Magnetic moments of ErNi4P4 (I4/m)

The starting structure is that of EuOs4B4 (P42/n), with Eu replaced by Er, Os replaced by Ni, and B replaced by P.

VASP relaxed the atoms and the lattice in PBE, with PBE PAW potentials (P, Ni_pv, Er_3), a 520 eV cutoff, Gaussian smearing of 0.1 eV and 4×4×7 k-points along the computed cell's own vectors. The spins are collinear and spin–orbit coupling is left out, so no moment has an orbital part. An atom's moment is the part within a sphere round it, so the atoms' moments needn't add up to the cell's.

Computing times, on virtual CPUs of a shared Intel Xeon server
Method | k-points | Work | Runs | Total CPU time
PBE (VASP) | 4×4×7 | 1 cell of 18 atoms, relaxed | 6 | 2.3 h
A total includes any relaxation, mostly from another method's geometry, and further runs for band edges, spin states, other properties or references, whose cells and meshes can differ.

The 4f electrons of Er are frozen in the core, as in Er³⁺, so no computed moment includes theirs. By Hund's rules the free ion has 9 μB, from spin and orbit together, and a crystal's field can lower that. The PBE formation energy is against the pure elements, each relaxed by the same method, and has no fitted corrections. In a test on known compounds, such values lay typically 0.05 eV per atom from measured enthalpies, and over 0.18 in one case of ten. It doesn't show whether the crystal is stable against other compounds.

The crystal is tetragonal (I4/m). Its 18-atom cell in POSCAR format:
ErNi4P4
1.0
7.7553 0 0
0 7.7553 0
0 0 4.0567
P Ni Er
8 8 2
Direct
0.6376 0.7574 0
0.3624 0.2426 0
0.2574 0.8624 0.5
0.7426 0.1376 0.5
0.8624 0.7426 0.5
0.1376 0.2574 0.5
0.2426 0.6376 0
0.7574 0.3624 0
0.0735 0.3584 0
0.9265 0.6416 0
0.8584 0.4265 0.5
0.1416 0.5735 0.5
0.4265 0.1416 0.5
0.5735 0.8584 0.5
0.6416 0.0735 0
0.3584 0.9265 0
0 0 0
0.5 0.5 0.5

Spin moments in μB, without the 4f electrons of Er, in the same order of atoms:
PBE: 0.00 0.00 0.00 0.00 0.00 0.00 0.00 0.00 0.00 0.00 0.00 0.00 0.00 0.00 0.00 0.00 0.00 0.00

Property | Method and value
Net spin moment of the 18-atom cell, without the 4f electrons of Er | PBE gives 0.00 μB
Formation energy | PBE gives −0.560 eV/atom
Volume | PBE gives 13.55 Å³ per atom

In PBE the state given has no atom with a moment of 0.1 μB or more, and no gap or one of under 0.1 eV. Its spins started with sizes of 1.5 μB on Ni. The crystal was first relaxed from a start with parallel spins, and two other patterns of signs were then tried at that geometry. Both ended with much the same moments as the first. An order that wasn't tried may lie lower. The relaxation kept the symmetry of the atoms and their starting spins. Any distortions of under 0.02 Å were then averaged out. The crystal started in the space group P42/n and ended in I4/m.